Tetragonal PtAlSi from first principles

This crystal was built from PtGaSi (P4/nmm) by replacing Ga by Al.

Our DFT code relaxed the cell in r2SCAN, with our DFT code's soft PAW datasets, plane waves to 500 eV, Gaussian smearing of 0.1 eV. A copy was also relaxed with PBEsol (our DFT code).

Computing times, on virtual CPUs of a shared AMD EPYC server
Method | k-points | One run
r2SCAN (our DFT code) | 10×10×7 | 51 s on 1 CPU
PBEsol (our DFT code) | 10×10×7 | 35 s on 1 CPU
MS2 (GPAW) | 10×10×7 | not given
TASK (VASP) | 10×10×7 | not given
HSE06 (our DFT code) | 8×8×6 | 60 s on 4 CPUs
HSE03+SOC (our DFT code) | 8×8×6 | 2.2 min on 12 CPUs
One run is the wall time to compute the 6-atom cell from scratch, at fixed geometry with those k-points, plus any analysis of its bands, orbitals and charges, which differs between methods.

The plasma energy is the unscreened one, from the bands' slopes on the Fermi surface, which was sampled on a fine grid of its own, and not on the k-mesh. It is not the plasmon's energy, which is shifted by transitions between bands. Among metals that have been measured, Drude fits to optical data mostly come within 10% of such values for simple and noble metals. They are up to about 40% lower for transition metals and their compounds, and lower still for strongly correlated ones. The mean over directions is a root mean square. Spin-orbit coupling can matter with Pt: in tests on metals with 5d elements, it lowered the plasma energy by 5% typically and 17% at most. The resistivity is only the part that phonons cause in a perfect, ordered crystal, by the Boltzmann equation with harmonic phonons and no thermal expansion. In tests, half of 74 compounds measured 1.1 to 2 times r2SCAN's value, or 1.2 to 2.1 times PBEsol's, in part from their defects. A quarter measured more, carbides often several times as much, and a few about a third less than was computed. Spin-orbit coupling is left out, and can matter with Pt: in tests with Ta, W, Re, Ir and Pt, leaving it out put the resistivity 4 to 36% low. The mean over directions is the inverse of the mean conductivity, and is near a polycrystal's value.

The crystal is tetragonal (P4/nmm). Its primitive cell in fractional coordinates:
a, b, c = 4.148, 4.148, 5.694 Å; α, β, γ = 90°, 90°, 90°
Si 0 0 0.5
Si 0.5 0.5 0.5
Al 0 0 0
Al 0.5 0.5 0
Pt 0.5 0 0.2688
Pt 0 0.5 0.7312

At 0 K, r2SCAN finds no imaginary vibration in a supercell of 108 atoms.

Property | Method and value
Formation energy (eV/atom) | r2SCAN gives −0.755, PBEsol gives −0.730
Volume per atom (Å³) | r2SCAN gives 16.33, PBEsol gives 16.28
Resistivity from phonons at 300 K (mean over directions), in μΩ cm | r2SCAN gives 12.4, PBEsol gives 13.5
Drude plasma energy (mean over directions), in eV | r2SCAN gives 6.78, PBEsol gives 6.61

It has no band gap in r2SCAN. It has none in HSE06 or HSE03+SOC either.